Relaxed structures: SnC

In SnC, a fraction x of the Sn atoms was replaced by Ge. Every composition used one cell of 12 atoms with 6 of these sites, and the atoms and the lattice relaxed.

SnC (P63mc), relaxed in PBEsol (VASP):
{"group": "P6_3mc", "cell": {"a": 3.554, "c": 5.817}, "sites": [["C", "2b", "1/3", "2/3", 0.6247], ["Sn", "2b", "1/3", "2/3", 0.0003]]}

SnC (P63mc), relaxed in LDA (GPAW):
{"group": "P6_3mc", "cell": {"a": 3.517, "c": 5.76}, "sites": [["C", "2b", "1/3", "2/3", 0.6248], ["Sn", "2b", "1/3", "2/3", 0.0002]]}

Sn5GeC6 (P31m), relaxed in LDA (GPAW):
{"group": "P31m", "cell": {"a": 6.001, "c": 5.676}, "sites": [["C", "1a", 0, 0, 0.8495], ["C", "2b", "1/3", "2/3", 0.8794], ["C", "3c", 0, 0.6879, 0.3809], ["Ge", "1a", 0, 0, 0.4996], ["Sn", "2b", "1/3", "2/3", 0.5007], ["Sn", "3c", 0, 0.673, 0.9993]]}

SnGeC2 (Cm), relaxed in PBEsol (VASP):
{"group": "Cm", "cell": {"a": 5.865, "b": 10.154, "c": 5.546, "beta": 90.01}, "sites": [["C", "2a", 0.0242, 0, 0.3604], ["C", "2a", 0.189, 0.5, 0.8908], ["C", "4b", 0.1559, 0.1553, 0.8586], ["C", "4b", 0.4874, 0.1786, 0.392], ["Ge", "2a", 0.0067, 0, 0.9971], ["Ge", "4b", 0.1636, 0.1635, 0.5005], ["Sn", "2a", 0.1729, 0.5, 0.5003], ["Sn", "4b", 0.4966, 0.17, 0.9997]]}

SnGeC2 (Cm), relaxed in LDA (GPAW):
{"group": "Cm", "cell": {"a": 5.822, "b": 10.079, "c": 5.508, "beta": 90.01}, "sites": [["C", "2a", 0.0225, 0, 0.3612], ["C", "2a", 0.1872, 0.5, 0.8897], ["C", "4b", 0.1566, 0.1562, 0.8596], ["C", "4b", 0.4885, 0.1777, 0.3908], ["Ge", "2a", 0.0062, 0, 0.9972], ["Ge", "4b", 0.1638, 0.1637, 0.5004], ["Sn", "2a", 0.1728, 0.5, 0.5006], ["Sn", "4b", 0.4967, 0.1698, 0.9998]]}

SnGe5C6 (P31m), relaxed in LDA (GPAW):
{"group": "P31m", "cell": {"a": 5.641, "c": 5.351}, "sites": [["C", "1a", 0, 0, 0.4002], ["C", "2b", "1/3", "2/3", 0.3706], ["C", "3c", 0, 0.3552, 0.8694], ["Ge", "2b", "1/3", "2/3", 0.9985], ["Ge", "3c", 0, 0.3391, 0.5011], ["Sn", "1a", 0, 0, 0]]}

GeC (P63mc), relaxed in LDA (GPAW):
{"group": "P6_3mc", "cell": {"a": 3.205, "c": 5.274}, "sites": [["C", "2b", "1/3", "2/3", 0.6252], ["Ge", "2b", "1/3", "2/3", 0.9998]]}
